Relaxed structures: Mn2FePtNi12

Biaxial strain was applied to Mn2FePtNi12 in the (010) plane. Positive strain is tensile. Indices refer to the conventional cell of the ordered crystal (Pmmm). On the tetragonal axes of the simpler crystal in which Mn and Fe aren't told apart, (010) is of the type {100}. The atoms and the rest of the lattice relaxed, so that the only stress is the imposed one.

Mn2FePtNi12 (Pmmm), -2% biaxial strain in the (010) plane, spin-polarized, relaxed in PBEsol (VASP):
{"group": "Pmmm", "cell": {"a": 3.446, "b": 6.941, "c": 7.227}, "sites": [["Fe", "1c", 0, 0, 0.5], ["Mn", "1e", 0, 0.5, 0], ["Mn", "1g", 0, 0.5, 0.5], ["Ni", "2o", 0.5, 0.2584, 0], ["Ni", "2p", 0.5, 0.2483, 0.5], ["Ni", "2s", 0.5, 0, 0.2584], ["Ni", "2t", 0.5, 0.5, 0.253], ["Ni", "4u", 0, 0.2509, 0.2546], ["Pt", "1a", 0, 0, 0]]}

Mn2FePtNi12 (Pmmm), -1% biaxial strain in the (010) plane, spin-polarized, relaxed in PBEsol (VASP):
{"group": "Pmmm", "cell": {"a": 3.481, "b": 7.012, "c": 7.148}, "sites": [["Fe", "1c", 0, 0, 0.5], ["Mn", "1e", 0, 0.5, 0], ["Mn", "1g", 0, 0.5, 0.5], ["Ni", "2o", 0.5, 0.2571, 0], ["Ni", "2p", 0.5, 0.2484, 0.5], ["Ni", "2s", 0.5, 0, 0.2585], ["Ni", "2t", 0.5, 0.5, 0.2527], ["Ni", "4u", 0, 0.2509, 0.2546], ["Pt", "1a", 0, 0, 0]]}

Mn2FePtNi12 (Pmmm), +1% biaxial strain in the (010) plane, spin-polarized, relaxed in PBEsol (VASP):
{"group": "Pmmm", "cell": {"a": 3.551, "b": 6.983, "c": 7.153}, "sites": [["Fe", "1e", 0, 0.5, 0], ["Mn", "1c", 0, 0, 0.5], ["Mn", "1g", 0, 0.5, 0.5], ["Ni", "2o", 0.5, 0.2591, 0], ["Ni", "2p", 0.5, 0.2521, 0.5], ["Ni", "2s", 0.5, 0, 0.2546], ["Ni", "2t", 0.5, 0.5, 0.249], ["Ni", "4u", 0, 0.2545, 0.2509], ["Pt", "1a", 0, 0, 0]]}

Mn2FePtNi12 (Pmmm), +2% biaxial strain in the (010) plane, spin-polarized, relaxed in PBEsol (VASP):
{"group": "Pmmm", "cell": {"a": 3.587, "b": 6.897, "c": 7.224}, "sites": [["Fe", "1e", 0, 0.5, 0], ["Mn", "1c", 0, 0, 0.5], ["Mn", "1g", 0, 0.5, 0.5], ["Ni", "2o", 0.5, 0.2595, 0], ["Ni", "2p", 0.5, 0.2516, 0.5], ["Ni", "2s", 0.5, 0, 0.2534], ["Ni", "2t", 0.5, 0.5, 0.2495], ["Ni", "4u", 0, 0.2545, 0.251], ["Pt", "1a", 0, 0, 0]]}

Mn2FePtNi12 (Pmmm), +2% biaxial strain in the (010) plane, other dimensions held, spin-polarized, relaxed in PBEsol (VASP):
{"group": "Pmmm", "cell": {"a": 3.587, "b": 7.068, "c": 7.224}, "sites": [["Fe", "1e", 0, 0.5, 0], ["Mn", "1c", 0, 0, 0.5], ["Mn", "1g", 0, 0.5, 0.5], ["Ni", "2o", 0.5, 0.2586, 0], ["Ni", "2p", 0.5, 0.2519, 0.5], ["Ni", "2s", 0.5, 0, 0.2537], ["Ni", "2t", 0.5, 0.5, 0.2485], ["Ni", "4u", 0, 0.2542, 0.2501], ["Pt", "1a", 0, 0, 0]]}
